Computed properties of InGa3Se4 (P1)

This crystal was derived from InSe (C2/m) by replacing 75% of the In by Ga in an ordered pattern.

We optimised the atoms and lattice with plane-wave PBE+D3(BJ) in GPAW.

Computing times, on virtual CPUs of a shared server
Method | k-points | One run
PBE+D3(BJ) (GPAW) | 5×4×4 | 2.5 min on 2 CPUs
One run is the wall time to compute the 8-atom cell from scratch, at fixed geometry with those k-points, plus any analysis of its bands, orbitals and charges, which differs between methods.

In PBE+D3(BJ), the valence edge lies off the points of symmetry and was only roughly located, which at times puts the hole mass 10% or more off.

data_InGa3Se4
_symmetry_space_group_name_H-M 'P1'
_symmetry_Int_Tables_number 1
_cell_length_a 5.758
_cell_length_b 6.153
_cell_length_c 6.153
_cell_angle_alpha 78.73
_cell_angle_beta 88.76
_cell_angle_gamma 63.25
loop_
_atom_site_label
_atom_site_fract_x
_atom_site_fract_y
_atom_site_fract_z
Se1 0.6738 0.6553 0.0083
Se2 0.6699 0.1695 0.488
Se3 0.3022 0.3489 0.9895
Se4 0.325 0.8307 0.5042
Ga1 0.2162 0.4666 0.5716
Ga2 0.2396 0.9663 0.0904
Ga3 0.7792 0.5281 0.4204
In1 0.7941 0.0346 0.9277

Band gap (eV): PBE+D3(BJ) gives 0.66
Formation energy (eV/atom): PBE+D3(BJ) gives −0.490
Volume per atom (Å³): PBE+D3(BJ) gives 23.80
Harmonic-mean electron mass (m_e): PBE+D3(BJ) gives 0.181
Harmonic-mean hole mass (m_e): PBE+D3(BJ) gives 0.25

In PBE+D3(BJ) the gap is indirect; the valence edge is mainly Se p; the conduction edge is mainly Ga s and Se p. The machine-learned potential PET-MAD-S 1.6+D3(BJ) has no result, as it relaxes the crystal to another structure.